Relaxed structures: MgSnZn2O4

A uniaxial stress strained MgSnZn2O4 along [001]. Positive strain is tensile. Indices refer to the conventional cell of the ordered crystal (Cm). The atoms and the rest of the lattice relaxed, so that the only stress is the imposed one.

MgSnZn2O4 (Cm), relaxed in rev-vdW-DF2 (VASP):
{"group": "Cm", "cell": {"a": 4.933, "b": 4.272, "c": 9.772, "beta": 103.24}, "sites": [["Mg", "2a", 0.0534, 0, 0.6849], ["O", "2a", 0.1776, 0.5, 0.0693], ["O", "2a", 0.2777, 0, 0.2502], ["O", "2a", 0.3711, 0.5, 0.4727], ["O", "2a", 0.4699, 0, 0.6828], ["Sn", "2a", 0.2324, 0, 0.0111], ["Zn", "2a", 0.3765, 0.5, 0.2707], ["Zn", "2a", 0.4584, 0, 0.4752]]}

MgSnZn2O4 (Cm), relaxed in LDA (CP2K):
{"group": "Cm", "cell": {"a": 4.851, "b": 4.213, "c": 9.599, "beta": 102.89}, "sites": [["Mg", "2a", 0.0443, 0, 0.6883], ["O", "2a", 0.1849, 0.5, 0.0692], ["O", "2a", 0.2791, 0, 0.2488], ["O", "2a", 0.3647, 0.5, 0.4714], ["O", "2a", 0.4683, 0, 0.6818], ["Sn", "2a", 0.2417, 0, 0.0112], ["Zn", "2a", 0.3804, 0.5, 0.2717], ["Zn", "2a", 0.4537, 0, 0.4744]]}

MgSnZn2O4 (Cm), +1.5% uniaxial strain along [001], relaxed in rev-vdW-DF2 (VASP):
{"group": "Cm", "cell": {"a": 4.92, "b": 4.252, "c": 9.915, "beta": 103.55}, "sites": [["Mg", "2a", 0.056, 0, 0.683], ["O", "2a", 0.1753, 0.5, 0.0714], ["O", "2a", 0.2772, 0, 0.2509], ["O", "2a", 0.373, 0.5, 0.4722], ["O", "2a", 0.4738, 0, 0.6811], ["Sn", "2a", 0.2282, 0, 0.0121], ["Zn", "2a", 0.3748, 0.5, 0.2713], ["Zn", "2a", 0.4587, 0, 0.4749]]}

MgSnZn2O4 (Cm), +1.5% uniaxial strain along [001], relaxed in LDA (CP2K):
{"group": "Cm", "cell": {"a": 4.841, "b": 4.193, "c": 9.746, "beta": 103.71}, "sites": [["Mg", "2a", 0.0551, 0, 0.6875], ["O", "2a", 0.1767, 0.5, 0.0708], ["O", "2a", 0.2753, 0, 0.2489], ["O", "2a", 0.3685, 0.5, 0.4709], ["O", "2a", 0.4782, 0, 0.6803], ["Sn", "2a", 0.2305, 0, 0.0121], ["Zn", "2a", 0.3763, 0.5, 0.2721], ["Zn", "2a", 0.4564, 0, 0.4743]]}

MgSnZn2O4 (Cm), +3% uniaxial strain along [001], relaxed in rev-vdW-DF2 (VASP):
{"group": "Cm", "cell": {"a": 4.912, "b": 4.237, "c": 10.05, "beta": 104.0}, "sites": [["Mg", "2a", 0.3824, 0, 0.3191], ["O", "2a", 0.0229, 0, 0.7482], ["O", "2a", 0.095, 0.5, 0.9265], ["O", "2a", 0.3029, 0.5, 0.321], ["O", "2a", 0.4047, 0, 0.5284], ["Sn", "2a", 0.205, 0, 0.9863], ["Zn", "2a", 0.1002, 0.5, 0.728], ["Zn", "2a", 0.4868, 0.5, 0.5257]]}

MgSnZn2O4 (Cm), +3% uniaxial strain along [001], relaxed in LDA (CP2K):
{"group": "Cm", "cell": {"a": 4.809, "b": 4.183, "c": 9.89, "beta": 103.87}, "sites": [["Mg", "2a", 0.0523, 0, 0.6853], ["O", "2a", 0.1774, 0.5, 0.0731], ["O", "2a", 0.2769, 0, 0.2499], ["O", "2a", 0.3709, 0.5, 0.4702], ["O", "2a", 0.4809, 0, 0.6782], ["Sn", "2a", 0.2278, 0, 0.0137], ["Zn", "2a", 0.375, 0.5, 0.2728], ["Zn", "2a", 0.4556, 0, 0.4738]]}

MgSnZn2O4 (Cm), +4.5% uniaxial strain along [001], relaxed in rev-vdW-DF2 (VASP):
{"group": "Cm", "cell": {"a": 4.909, "b": 4.218, "c": 10.145, "beta": 103.24}, "sites": [["Mg", "2a", 0.3893, 0, 0.3217], ["O", "2a", 0.0204, 0, 0.7468], ["O", "2a", 0.0884, 0.5, 0.924], ["O", "2a", 0.3095, 0.5, 0.323], ["O", "2a", 0.407, 0, 0.5289], ["Sn", "2a", 0.1985, 0, 0.9848], ["Zn", "2a", 0.0983, 0.5, 0.7273], ["Zn", "2a", 0.4886, 0.5, 0.5265]]}

MgSnZn2O4 (Cm), +4.5% uniaxial strain along [001], relaxed in LDA (CP2K):
{"group": "Cm", "cell": {"a": 4.813, "b": 4.167, "c": 9.991, "beta": 103.41}, "sites": [["Mg", "2a", 0.3775, 0, 0.3179], ["O", "2a", 0.0229, 0, 0.7484], ["O", "2a", 0.0957, 0.5, 0.9241], ["O", "2a", 0.3111, 0.5, 0.3242], ["O", "2a", 0.4031, 0, 0.5304], ["Sn", "2a", 0.2055, 0, 0.9844], ["Zn", "2a", 0.0995, 0.5, 0.7264], ["Zn", "2a", 0.4847, 0.5, 0.5271]]}

MgSnZn2O4 (Cm), +4.5% uniaxial strain along [001], other dimensions held, relaxed in rev-vdW-DF2 (VASP):
{"group": "Cm", "cell": {"a": 4.945, "b": 4.272, "c": 10.208, "beta": 103.79}, "sites": [["Mg", "2a", 0.0609, 0, 0.6743], ["O", "2a", 0.1721, 0.5, 0.0789], ["O", "2a", 0.2751, 0, 0.255], ["O", "2a", 0.3733, 0.5, 0.4698], ["O", "2a", 0.4761, 0, 0.6734], ["Sn", "2a", 0.2257, 0, 0.0204], ["Zn", "2a", 0.3738, 0.5, 0.2736], ["Zn", "2a", 0.4599, 0, 0.4716]]}

MgSnZn2O4 (Cm), +4.5% uniaxial strain along [001], other dimensions held, relaxed in LDA (CP2K):
{"group": "Cm", "cell": {"a": 4.863, "b": 4.213, "c": 10.034, "beta": 103.51}, "sites": [["Mg", "2a", 0.0553, 0, 0.6779], ["O", "2a", 0.1774, 0.5, 0.0789], ["O", "2a", 0.275, 0, 0.2535], ["O", "2a", 0.3676, 0.5, 0.4685], ["O", "2a", 0.4765, 0, 0.6722], ["Sn", "2a", 0.2326, 0, 0.0206], ["Zn", "2a", 0.3762, 0.5, 0.2744], ["Zn", "2a", 0.4564, 0, 0.4708]]}
